Relaxed structures: TaW3

Films of TaW3 were cut with (010) or (100) faces. Each has the bulk's composition, and bare surfaces. Indices refer to the conventional cell of the ordered crystal (Immm). On the cubic axes of the simpler crystal in which Ta and W aren't told apart, (010) is of the type {110} and (100) is of the type {100}. The in-plane lattice was held at the bulk's, and all atoms relaxed.

TaW3 (Immm), relaxed in r2SCAN+rVV10+SOC:
{"group": "Immm", "cell": {"a": 3.186, "b": 4.506, "c": 9.032}, "sites": [["Ta", "2a", 0, 0, 0], ["W", "2c", 0, 0, 0.5], ["W", "4j", 0, 0.5, 0.2466]]}

The (010) surface of TaW3 (Immm), 9.0 Å film, relaxed in r2SCAN:
16
Lattice="9.0513 0 0 0 3.1945 0 0 0 19.7428" pbc="T T F"
W 0 1.597 6.542
Ta 4.526 1.597 6.469
W 2.2 0 6.595
W 6.851 0 6.595
W 4.526 0 8.708
W 2.285 1.597 8.733
W 6.766 1.597 8.733
Ta 0 0 8.772
W 2.24 0 11.01
W 6.811 0 11.01
W 0 1.597 11.035
Ta 4.526 1.597 10.971
W 2.326 1.597 13.148
W 6.726 1.597 13.148
W 4.526 0 13.2
Ta 0 0 13.274

The (010) surface of TaW3 (Immm), 9.0 Å film, relaxed in PBEsol:
16
Lattice="9.002 0 0 0 3.1786 0 0 0 19.7428" pbc="T T F"
Ta 4.501 1.589 6.488
W 2.193 0 6.61
W 6.809 0 6.61
W 0 1.589 6.561
W 4.501 0 8.715
W 2.271 1.589 8.741
W 6.731 1.589 8.741
Ta 0 0 8.778
W 2.23 0 11.002
W 6.772 0 11.002
W 0 1.589 11.027
Ta 4.501 1.589 10.965
W 2.308 1.589 13.132
W 6.694 1.589 13.132
W 4.501 0 13.182
Ta 0 0 13.255

The (100) surface of TaW3 (Immm), 9.5 Å film, relaxed in r2SCAN:
24
Lattice="9.0513 0 0 0 4.5167 0 0 0 20.9468" pbc="T T F"
Ta 4.526 2.258 6.431
W 2.589 0 6.608
W 6.462 0 6.608
W 0 2.258 6.639
Ta 0 0 8.009
W 2.22 2.258 8.029
W 6.831 2.258 8.029
W 4.526 0 8.151
W 2.285 0 9.696
W 6.766 0 9.696
W 0 2.258 9.675
Ta 4.526 2.258 9.707
Ta 0 0 11.24
W 4.526 0 11.272
W 2.241 2.258 11.251
W 6.811 2.258 11.251
W 0 2.258 12.796
W 2.305 0 12.918
W 6.746 0 12.918
Ta 4.526 2.258 12.938
W 4.526 0 14.308
W 1.936 2.258 14.339
W 7.115 2.258 14.339
Ta 0 0 14.516

The (100) surface of TaW3 (Immm), 9.5 Å film, relaxed in PBEsol:
24
Lattice="9.002 0 0 0 4.4953 0 0 0 20.9468" pbc="T T F"
Ta 4.501 2.248 6.459
W 2.533 0 6.637
W 6.469 0 6.637
W 0 2.248 6.659
Ta 0 0 8.027
W 2.211 2.248 8.05
W 6.791 2.248 8.05
W 4.501 0 8.152
W 2.273 0 9.694
W 6.729 0 9.694
W 0 2.248 9.67
Ta 4.501 2.248 9.699
Ta 0 0 11.248
W 4.501 0 11.276
W 2.228 2.248 11.252
W 6.774 2.248 11.252
W 0 2.248 12.795
W 2.29 0 12.897
W 6.712 0 12.897
Ta 4.501 2.248 12.92
W 4.501 0 14.288
W 1.968 2.248 14.31
W 7.034 2.248 14.31
Ta 0 0 14.488

The (100) surface of TaW3 (Immm), 9.5 Å film, relaxed in r2SCAN+rVV10+SOC:
24
Lattice="9.0324 0 0 0 4.5063 0 0 0 20.9468" pbc="T T F"
Ta 4.516 2.253 6.44
W 2.552 0 6.619
W 6.48 0 6.619
W 0 2.253 6.645
Ta 0 0 8.021
W 2.221 2.253 8.04
W 6.811 2.253 8.04
W 4.516 0 8.144
W 2.281 0 9.695
W 6.752 0 9.695
W 0 2.253 9.673
Ta 4.516 2.253 9.7
Ta 0 0 11.247
W 4.516 0 11.274
W 2.235 2.253 11.252
W 6.797 2.253 11.252
W 0 2.253 12.803
W 2.295 0 12.906
W 6.737 0 12.906
Ta 4.516 2.253 12.926
W 4.516 0 14.302
W 1.964 2.253 14.328
W 7.068 2.253 14.328
Ta 0 0 14.507
